Relaxed structures: HgZnC4N4S4

In HgZnC4N4S4, one S atom in 8 was replaced by P, As or Te. All runs used one cell of 28 atoms, in which the atoms and the lattice relaxed.

HgZnC4N4S4 (started in P1), relaxed in PBEsol (our DFT code) (doubtful: it relaxed to a cell whose proportions differ from the given one's by over 8%):
{"group": "I-4", "cell": {"a": 11.059, "c": 4.775}, "sites": [["C", "8g", 0.0675, 0.2761, 0.8904], ["Hg", "2a", 0, 0, 0], ["N", "8g", 0.0408, 0.3617, 0.0212], ["S", "8g", 0.1077, 0.159, 0.7009], ["Zn", "2c", 0, 0.5, 0.25]]}

HgZnC4N4S4 (P1), relaxed in vdW-DF3-opt1 (Quantum ESPRESSO) (doubtful: it relaxed to a cell whose proportions differ from the given one's by over 8%):
28
Lattice="-5.5492 5.5506 2.07 5.5516 5.5524 2.0714 -0.0012 0.0005 -8.2838" pbc="T T T"
Hg -0.001 0 -8.282
N 1.55 5.003 -6.218
C 2.522 4.618 -5.677
C -2.522 6.485 -5.678
S -1.491 1.687 -5.441
S 3.863 4.064 -4.909
S -3.863 7.04 -4.911
C -0.934 3.029 -4.677
C 0.934 8.075 -4.678
Hg -0.001 0 -4.14
N -0.548 4.003 -4.141
N 0.55 7.102 -4.14
Zn 0.001 5.552 -3.108
N 1.55 5.003 -2.076
N -1.549 6.101 -2.076
C 2.522 4.618 -1.535
C -2.521 6.485 -1.536
S -1.49 1.687 -1.299
S 1.49 9.416 -1.302
S 3.863 4.064 -0.767
S -3.862 7.04 -0.769
C -0.933 3.029 -0.535
C 0.935 8.075 -0.537
N -0.547 4.002 0.001
N 0.551 7.101 0.002
Zn 0.002 5.552 1.034
N -1.548 6.101 2.066
S 1.491 9.416 2.84

P substituting for S in HgZnC4N4S4 (P1), 1 in 8, spin-polarized, relaxed in r2SCAN (our DFT code):
28
Lattice="-5.5044 5.5444 2.3232 5.5706 5.5956 2.3571 -0.0286 0.0119 -9.3753" pbc="T T T"
N 1.587 5.056 -7.19
Hg -5.385 5.657 -6.777
C -2.369 6.378 -6.562
C 2.515 4.762 -6.548
S -1.348 1.759 -5.999
S 3.784 4.302 -5.63
P -3.663 6.956 -5.566
C 0.754 8.08 -5.254
C -0.85 3.088 -5.185
N -0.517 4.058 -4.63
N 0.461 7.125 -4.649
Zn -0.009 5.601 -3.556
N 1.519 5.086 -2.471
N -1.542 6.08 -2.448
Hg 5.511 5.608 -2.191
C 2.442 4.749 -1.848
C -2.474 6.394 -1.825
S -1.296 1.703 -1.34
S 1.326 9.422 -1.334
S 3.714 4.255 -0.942
S -3.762 6.864 -0.928
C -0.788 3.042 -0.56
C 0.858 8.079 -0.532
N -0.428 4.003 -0.004
N 0.545 7.1 0.018
Zn 0.116 5.524 1.058
N -1.424 6.027 2.181
S 1.213 9.384 3.262

P substituting for S in HgZnC4N4S4 (P1), 1 in 8, spin-polarized, relaxed in PBEsol (our DFT code) (doubtful: it relaxed to a cell whose proportions differ from the given one's by over 8%):
28
Lattice="-5.4931 5.5282 2.3961 5.5025 5.5231 2.4307 -0.0281 0.0428 -9.7422" pbc="T T T"
N 1.572 5.062 -7.526
Hg -5.344 5.67 -7.06
C 2.486 4.786 -6.843
C -2.351 6.312 -6.823
S -1.218 1.768 -6.293
S 3.726 4.357 -5.867
P -3.617 6.802 -5.741
C 0.605 8.056 -5.454
C -0.796 3.08 -5.403
N -0.521 4.045 -4.795
N 0.362 7.101 -4.816
Zn -0.058 5.582 -3.713
N 1.464 5.107 -2.621
N -1.577 6.018 -2.591
Hg 5.434 5.549 -2.364
C 2.387 4.79 -1.973
C -2.509 6.299 -1.938
S 1.122 9.348 -1.474
S -1.157 1.664 -1.347
S 3.648 4.325 -1.028
S -3.785 6.72 -0.996
C 0.759 8.031 -0.571
C -0.718 3.02 -0.543
N -0.415 4.004 0.022
N 0.517 7.065 0.047
Zn 0.107 5.508 1.103
N -1.415 5.981 2.237
S 0.994 9.32 3.376

As substituting for S in HgZnC4N4S4 (P1), 1 in 8, spin-polarized, relaxed in r2SCAN (our DFT code):
28
Lattice="-5.5221 5.5478 2.3347 5.5943 5.5968 2.3845 -0.0475 0.0105 -9.4551" pbc="T T T"
N 1.583 5.06 -7.271
Hg -5.425 5.653 -6.86
C 2.498 4.778 -6.604
C -2.328 6.387 -6.635
S -1.326 1.771 -6.044
S 3.749 4.329 -5.661
As -3.715 7.041 -5.546
C 0.711 8.074 -5.282
C -0.845 3.092 -5.207
N 0.432 7.126 -4.662
N -0.525 4.055 -4.637
Zn -0.022 5.6 -3.563
N 1.518 5.094 -2.489
N -1.558 6.069 -2.453
Hg 5.525 5.596 -2.198
C 2.443 4.755 -1.871
C -2.495 6.376 -1.833
S -1.307 1.712 -1.372
S 1.297 9.425 -1.362
S 3.713 4.254 -0.964
S -3.787 6.839 -0.94
C -0.783 3.04 -0.585
C 0.856 8.075 -0.555
N -0.406 3.99 -0.02
N 0.56 7.091 -0.006
Zn 0.142 5.512 1.036
N -1.388 6.021 2.171
S 1.17 9.372 3.293

As substituting for S in HgZnC4N4S4 (P1), 1 in 8, spin-polarized, relaxed in PBEsol (our DFT code) (doubtful: it relaxed to a cell whose proportions differ from the given one's by over 8%):
28
Lattice="-5.5257 5.5508 2.3928 5.512 5.5054 2.4647 -0.0647 0.0293 -9.7754" pbc="T T T"
N 1.526 5.024 -7.557
Hg -5.43 5.677 -7.115
C 2.432 4.754 -6.859
C -2.358 6.349 -6.852
S -1.194 1.767 -6.315
S 3.661 4.328 -5.872
As -3.733 6.963 -5.716
C -0.793 3.071 -5.403
C 0.544 8.046 -5.449
N -0.531 4.028 -4.779
N 0.322 7.091 -4.803
Zn -0.079 5.569 -3.697
N 1.447 5.104 -2.607
N -1.609 5.998 -2.585
Hg 5.432 5.504 -2.34
C 2.369 4.781 -1.96
C -2.547 6.284 -1.943
S 1.054 9.338 -1.488
S -1.188 1.675 -1.384
S 3.625 4.306 -1.013
S -3.83 6.716 -1.012
C -0.742 3.017 -0.564
C 0.725 8.017 -0.575
N -0.431 3.989 0.019
N 0.507 7.047 0.046
Zn 0.103 5.486 1.1
N -1.403 5.983 2.247
S 0.944 9.321 3.403

As substituting for S in HgZnC4N4S4 (P1), 1 in 8, spin-polarized, relaxed in r2SCAN+D3(BJ)-ATM (our DFT code) (doubtful: it relaxed to a cell whose proportions differ from the given one's by over 8%):
28
Lattice="-5.5524 5.5696 2.1769 5.607 5.6081 2.2058 -0.0331 -0.0159 -8.7184" pbc="T T T"
N 1.589 5.042 -6.633
Hg -5.449 5.65 -6.332
C -2.38 6.437 -6.051
C 2.537 4.721 -6.033
S -1.471 1.729 -5.586
S 3.834 4.212 -5.189
As -3.808 7.17 -5.08
C 0.831 8.087 -4.89
C -0.922 3.065 -4.822
N -0.547 4.038 -4.301
N 0.501 7.128 -4.314
Zn -0.008 5.59 -3.259
N 1.541 5.042 -2.222
N -1.567 6.105 -2.205
Hg 5.548 5.595 -2.04
C 2.49 4.674 -1.658
C -2.521 6.456 -1.635
S -1.445 1.696 -1.328
S 1.432 9.47 -1.25
S 3.799 4.138 -0.835
S -3.842 6.979 -0.825
C -0.883 3.027 -0.577
C 0.906 8.106 -0.526
N -0.474 3.976 -0.032
N 0.552 7.112 -0.034
Zn 0.105 5.519 0.975
N -1.434 6.054 2.075
S 1.345 9.427 3.012

Te substituting for S in HgZnC4N4S4 (P1), 1 in 8, relaxed in r2SCAN (our DFT code) (doubtful):
28
Lattice="-5.5875 5.5575 2.3332 5.6337 5.5897 2.3595 -0.0272 0.0839 -9.5617" pbc="T T T"
N 1.576 5.231 -7.367
Hg -5.58 5.673 -7.126
C 2.488 4.925 -6.707
C -2.303 6.45 -6.748
S -1.244 1.844 -6.139
S 3.74 4.444 -5.777
Te -3.826 7.085 -5.564
C 0.681 8.121 -5.35
C -0.79 3.154 -5.267
N -0.49 4.109 -4.673
N 0.396 7.195 -4.703
Zn -0.017 5.658 -3.588
N 1.559 5.179 -2.554
N -1.545 6.092 -2.459
C 2.496 4.835 -1.954
C -2.502 6.377 -1.859
S 1.269 9.398 -1.477
S -1.307 1.746 -1.445
S 3.775 4.319 -1.071
S -3.817 6.815 -0.988
C -0.782 3.063 -0.636
C 0.838 8.066 -0.63
N -0.407 4.005 -0.06
N 0.551 7.096 -0.053
Hg 0.03 11.153 -0.013
Zn 0.124 5.53 1.005
N -1.402 6.021 2.137
S 1.133 9.313 3.282

Te substituting for S in HgZnC4N4S4 (P1), 1 in 8, relaxed in PBEsol (our DFT code) (doubtful: it relaxed to a cell whose proportions differ from the given one's by over 8%):
28
Lattice="-5.5552 5.5315 2.3798 5.6004 5.5491 2.4395 -0.055 0.0963 -9.85" pbc="T T T"
Hg -0.035 0.128 -9.714
C 2.432 4.934 -6.954
C -2.339 6.401 -6.935
S -1.107 1.826 -6.36
S 3.662 4.47 -5.979
Te -3.854 6.976 -5.699
C 0.597 8.101 -5.503
C -0.693 3.126 -5.446
N -0.423 4.077 -4.819
N 0.353 7.162 -4.845
Zn -0.011 5.628 -3.73
N 1.547 5.209 -2.662
N -1.544 6.01 -2.611
C 2.477 4.898 -2.02
C -2.498 6.272 -1.982
S 1.131 9.335 -1.555
S -1.188 1.722 -1.463
S 3.736 4.428 -1.077
S -3.798 6.68 -1.064
C 0.735 8.021 -0.651
C -0.724 3.039 -0.611
N -0.398 3.991 -0.007
N 0.476 7.061 -0.033
Hg 0.029 11.079 -0.044
Zn 0.089 5.518 1.058
N 1.586 5.138 2.208
N -1.413 5.989 2.208
S 1.024 9.286 3.398

Te substituting for S in HgZnC4N4S4 (P1), 1 in 8, relaxed in vdW-DF3-opt1 (Quantum ESPRESSO) (doubtful: it relaxed to a cell whose proportions differ from the given one's by over 8%):
28
Lattice="-5.5805 5.58 2.1245 5.5933 5.5858 2.1317 -0.0132 0.038 -8.5627" pbc="T T T"
N 1.572 5.152 -6.473
C 2.526 4.789 -5.885
C -2.349 6.526 -5.939
S -1.444 1.778 -5.571
S 3.836 4.228 -5.078
Te -3.961 7.231 -4.876
C -0.936 3.116 -4.764
C 0.837 8.119 -4.831
N -0.577 4.091 -4.214
N 0.487 7.176 -4.22
Zn -0.024 5.633 -3.166
N 1.557 5.059 -2.196
N -1.56 6.154 -2.092
C 2.525 4.677 -1.646
C -2.538 6.503 -1.537
S -1.508 1.694 -1.383
S 1.429 9.467 -1.349
S 3.854 4.12 -0.856
S -3.89 7.016 -0.758
C -0.931 3.027 -0.63
C 0.935 8.089 -0.606
N -0.5 3.979 -0.083
N 0.589 7.089 -0.093
Hg 0.006 11.164 0.022
Zn 0.094 5.519 0.924
N -1.435 6.082 1.998
Hg -5.541 5.586 2.12
S 1.358 9.382 2.872

Te substituting for S in HgZnC4N4S4 (P1), 1 in 8, relaxed in r2SCAN+D3(BJ)-ATM (our DFT code):
28
Lattice="-5.5936 5.5749 2.199 5.6283 5.6049 2.2018 -0.0087 0.0449 -8.8737" pbc="T T T"
N 1.592 5.175 -6.758
Hg -5.565 5.639 -6.629
C 2.531 4.844 -6.152
C -2.319 6.483 -6.209
S -1.391 1.806 -5.71
S 3.823 4.321 -5.305
Te -3.876 7.182 -5.123
C 0.797 8.123 -4.971
C -0.886 3.133 -4.899
N 0.463 7.188 -4.361
N -0.54 4.099 -4.348
Zn -0.013 5.643 -3.286
N 1.572 5.103 -2.3
N -1.55 6.135 -2.196
C 2.53 4.737 -1.747
C -2.519 6.46 -1.637
S -1.441 1.719 -1.391
S 1.393 9.46 -1.359
S 3.845 4.196 -0.939
S -3.86 6.952 -0.839
C -0.876 3.046 -0.631
C 0.912 8.097 -0.596
N -0.465 3.992 -0.086
N 0.587 7.107 -0.075
Hg 0.024 11.185 0.025
Zn 0.114 5.527 0.939
N -1.419 6.055 2.034
S 1.298 9.371 3.034
